Relaxed structures: Mg3La4Sc

Films of Mg3La4Sc with (110) faces were cut to different thicknesses. Each has the bulk's composition, and bare surfaces. The in-plane lattice was held at the bulk's, and all atoms relaxed.

Mg3La4Sc (P4/mmm), relaxed in PBEsol:
{"group": "P4/mmm", "cell": {"a": 3.873, "c": 15.872}, "sites": [["La", "2g", 0, 0, 0.1268], ["La", "2g", 0, 0, 0.3752], ["Mg", "1d", 0.5, 0.5, 0.5], ["Mg", "2h", 0.5, 0.5, 0.2495], ["Sc", "1c", 0.5, 0.5, 0]]}

Mg3La4Sc (P4/mmm), relaxed in r2SCAN+D3(BJ)-ATM:
{"group": "P4/mmm", "cell": {"a": 3.925, "c": 16.009}, "sites": [["La", "2g", 0, 0, 0.128], ["La", "2g", 0, 0, 0.3752], ["Mg", "1d", 0.5, 0.5, 0.5], ["Mg", "2h", 0.5, 0.5, 0.25], ["Sc", "1c", 0.5, 0.5, 0]]}

The (110) surface of Mg3La4Sc (P4/mmm), 5.5 Å film, relaxed in r2SCAN:
16
Lattice="16.1179 0 0 0 5.5871 0 0 0 15.7384" pbc="T T F"
La 1.96 2.794 6.194
La 14.158 2.794 6.194
La 5.937 2.794 6.439
La 10.18 2.794 6.439
Mg 8.059 0 6.74
Mg 3.792 0 6.788
Mg 12.326 0 6.788
Sc 0 0 7.109
Sc 0 2.794 8.63
Mg 3.792 2.794 8.95
Mg 8.059 2.794 8.999
Mg 12.326 2.794 8.95
La 5.937 0 9.299
La 10.18 0 9.299
La 1.96 0 9.544
La 14.158 0 9.544

The (110) surface of Mg3La4Sc (P4/mmm), 5.5 Å film, relaxed in PBEsol:
16
Lattice="15.8717 0 0 0 5.477 0 0 0 15.7384" pbc="T T F"
La 1.911 2.738 6.241
La 13.96 2.738 6.241
La 5.869 2.738 6.468
La 10.002 2.738 6.468
Mg 7.936 0 6.705
Mg 3.757 0 6.791
Mg 12.115 0 6.791
Sc 0 0 7.085
Sc 0 2.738 8.654
Mg 3.757 2.738 8.948
Mg 12.115 2.738 8.948
Mg 7.936 2.738 9.034
La 5.869 0 9.271
La 10.002 0 9.271
La 1.911 0 9.497
La 13.96 0 9.497

The (110) surface of Mg3La4Sc (P4/mmm), 8.2 Å film, relaxed in r2SCAN:
24
Lattice="16.1179 0 0 0 5.5871 0 0 0 18.4769" pbc="T T F"
Mg 4.11 0 6.4
Mg 12.007 0 6.4
Mg 8.059 0 6.488
La 6.065 2.794 6.482
La 10.053 2.794 6.482
La 2.203 2.794 6.553
La 13.915 2.794 6.553
Sc 0 0 7.262
La 2.296 0 9.238
La 6.057 0 9.238
La 10.061 0 9.238
La 13.822 0 9.238
Sc 0 2.794 9.238
Mg 4.174 2.794 9.238
Mg 8.059 2.794 9.238
Mg 11.944 2.794 9.238
Sc 0 0 11.215
La 2.203 2.794 11.924
La 13.915 2.794 11.924
Mg 8.059 0 11.989
La 6.065 2.794 11.994
La 10.053 2.794 11.994
Mg 4.11 0 12.077
Mg 12.007 0 12.077

The (110) surface of Mg3La4Sc (P4/mmm), 8.2 Å film, relaxed in PBEsol:
24
Lattice="15.8717 0 0 0 5.477 0 0 0 18.4769" pbc="T T F"
Mg 4.036 0 6.462
Mg 7.936 0 6.528
Mg 11.836 0 6.462
La 5.981 2.738 6.527
La 9.89 2.738 6.527
La 2.135 2.738 6.598
La 13.737 2.738 6.598
Sc 0 0 7.177
La 2.207 0 9.238
La 5.96 0 9.238
La 9.912 0 9.238
La 13.665 0 9.238
Sc 0 2.738 9.238
Mg 4.087 2.738 9.238
Mg 7.936 2.738 9.238
Mg 11.785 2.738 9.238
Sc 0 0 11.299
Mg 7.936 0 11.949
La 2.135 2.738 11.879
La 13.737 2.738 11.879
Mg 4.036 0 12.015
Mg 11.836 0 12.015
La 5.981 2.738 11.95
La 9.89 2.738 11.95

The (110) surface of Mg3La4Sc (P4/mmm), 11.0 Å film, relaxed in r2SCAN:
32
Lattice="16.1179 0 0 0 5.5871 0 0 0 21.2153" pbc="T T F"
La 2.169 2.794 6.245
La 13.949 2.794 6.245
La 6.013 2.794 6.344
La 10.105 2.794 6.344
Mg 4.006 0 6.646
Mg 8.059 0 6.619
Mg 12.112 0 6.646
Sc 0 0 6.922
Sc 0 2.794 8.686
Mg 4.008 2.794 9.015
Mg 8.059 2.794 9.009
Mg 12.11 2.794 9.015
La 1.99 0 9.383
La 6.057 0 9.394
La 10.061 0 9.394
La 14.127 0 9.383
La 1.99 2.794 11.833
La 6.057 2.794 11.821
La 10.061 2.794 11.821
La 14.127 2.794 11.833
Mg 4.008 0 12.2
Mg 8.059 0 12.206
Mg 12.11 0 12.2
Sc 0 0 12.53
Sc 0 2.794 14.294
Mg 4.006 2.794 14.57
Mg 8.059 2.794 14.597
Mg 12.112 2.794 14.57
La 6.013 0 14.871
La 10.105 0 14.871
La 2.169 0 14.971
La 13.949 0 14.971

The (110) surface of Mg3La4Sc (P4/mmm), 11.0 Å film, relaxed in PBEsol:
32
Lattice="15.8717 0 0 0 5.477 0 0 0 21.2153" pbc="T T F"
La 2.115 2.738 6.365
La 13.756 2.738 6.365
La 5.921 2.738 6.461
La 9.951 2.738 6.461
Mg 7.936 0 6.649
Mg 3.937 0 6.69
Mg 11.935 0 6.69
Sc 0 0 6.966
Sc 0 2.738 8.787
Mg 3.945 2.738 9.101
Mg 7.936 2.738 9.105
Mg 11.927 2.738 9.101
La 1.946 0 9.397
La 5.959 0 9.369
La 9.913 0 9.369
La 13.926 0 9.397
La 1.946 2.738 11.818
La 5.959 2.738 11.846
La 9.913 2.738 11.846
La 13.926 2.738 11.818
Mg 3.945 0 12.114
Mg 7.936 0 12.111
Mg 11.927 0 12.114
Sc 0 0 12.428
Sc 0 2.738 14.249
Mg 3.937 2.738 14.525
Mg 11.935 2.738 14.525
Mg 7.936 2.738 14.566
La 2.115 0 14.85
La 5.921 0 14.755
La 9.951 0 14.755
La 13.756 0 14.85

The (110) surface of Mg3La4Sc (P4/mmm), 13.7 Å film, relaxed in r2SCAN:
40
Lattice="16.1179 0 0 0 5.5871 0 0 0 23.9537" pbc="T T F"
La 2.163 2.794 6.369
La 6.009 2.794 6.426
La 10.109 2.794 6.426
La 13.955 2.794 6.369
Mg 3.989 0 6.497
Mg 8.059 0 6.462
Mg 12.129 0 6.497
Sc 0 0 6.951
Sc 0 2.794 8.921
Mg 8.059 2.794 9.123
La 6.047 0 9.207
La 10.071 0 9.207
Mg 4.04 2.794 9.153
Mg 12.078 2.794 9.153
La 2.06 0 9.279
La 14.058 0 9.279
Sc 0 0 11.977
Mg 4.083 0 11.977
Mg 8.059 0 11.977
Mg 12.034 0 11.977
La 2.045 2.794 11.977
La 6.092 2.794 11.977
La 10.026 2.794 11.977
La 14.073 2.794 11.977
La 2.06 0 14.674
La 6.047 0 14.747
La 10.071 0 14.747
La 14.058 0 14.674
Mg 4.04 2.794 14.801
Mg 8.059 2.794 14.831
Mg 12.078 2.794 14.801
Sc 0 2.794 15.033
Sc 0 0 17.003
Mg 3.989 0 17.457
Mg 8.059 0 17.492
Mg 12.129 0 17.457
La 6.009 2.794 17.527
La 10.109 2.794 17.527
La 2.163 2.794 17.585
La 13.955 2.794 17.585

The (110) surface of Mg3La4Sc (P4/mmm), 13.7 Å film, relaxed in PBEsol:
40
Lattice="15.8717 0 0 0 5.477 0 0 0 23.9537" pbc="T T F"
Mg 7.936 0 6.524
La 2.086 2.738 6.509
La 5.921 2.738 6.541
La 9.951 2.738 6.541
La 13.786 2.738 6.509
Mg 3.93 0 6.575
Mg 11.942 0 6.575
Sc 0 0 7.03
Sc 0 2.738 9.041
La 5.958 0 9.242
La 9.913 0 9.242
Mg 3.982 2.738 9.23
Mg 7.936 2.738 9.198
Mg 11.89 2.738 9.23
La 2.035 0 9.325
La 13.836 0 9.325
Sc 0 0 11.977
Mg 4.031 0 11.977
Mg 7.936 0 11.977
Mg 11.841 0 11.977
La 2.005 2.738 11.977
La 5.996 2.738 11.977
La 9.876 2.738 11.977
La 13.867 2.738 11.977
La 2.035 0 14.629
La 13.836 0 14.629
La 5.958 0 14.712
La 9.913 0 14.712
Mg 3.982 2.738 14.723
Mg 11.89 2.738 14.723
Mg 7.936 2.738 14.756
Sc 0 2.738 14.913
Sc 0 0 16.924
Mg 3.93 0 17.379
Mg 7.936 0 17.43
Mg 11.942 0 17.379
La 2.086 2.738 17.445
La 5.921 2.738 17.413
La 9.951 2.738 17.413
La 13.786 2.738 17.445

The (110) surface of Mg3La4Sc (P4/mmm), 13.7 Å film, relaxed in r2SCAN+D3(BJ)-ATM:
40
Lattice="16.0086 0 0 0 5.5513 0 0 0 23.9537" pbc="T T F"
La 2.143 2.776 6.377
La 5.968 2.776 6.429
La 10.041 2.776 6.429
La 13.866 2.776 6.377
Mg 3.962 0 6.529
Mg 8.004 0 6.501
Mg 12.046 0 6.529
Sc 0 0 6.972
Sc 0 2.776 8.944
Mg 8.004 2.776 9.127
La 6.004 0 9.233
La 10.005 0 9.233
Mg 4.01 2.776 9.158
Mg 11.999 2.776 9.158
La 2.044 0 9.296
La 13.965 0 9.296
Sc 0 0 11.977
Mg 4.052 0 11.977
Mg 8.004 0 11.977
Mg 11.956 0 11.977
La 2.04 2.776 11.977
La 6.053 2.776 11.977
La 9.956 2.776 11.977
La 13.969 2.776 11.977
La 2.044 0 14.658
La 6.004 0 14.721
La 10.005 0 14.721
La 13.965 0 14.658
Mg 4.01 2.776 14.796
Mg 8.004 2.776 14.827
Mg 11.999 2.776 14.796
Sc 0 2.776 15.01
Sc 0 0 16.982
Mg 3.962 0 17.425
Mg 12.046 0 17.425
Mg 8.004 0 17.453
La 5.968 2.776 17.525
La 10.041 2.776 17.525
La 2.143 2.776 17.577
La 13.866 2.776 17.577
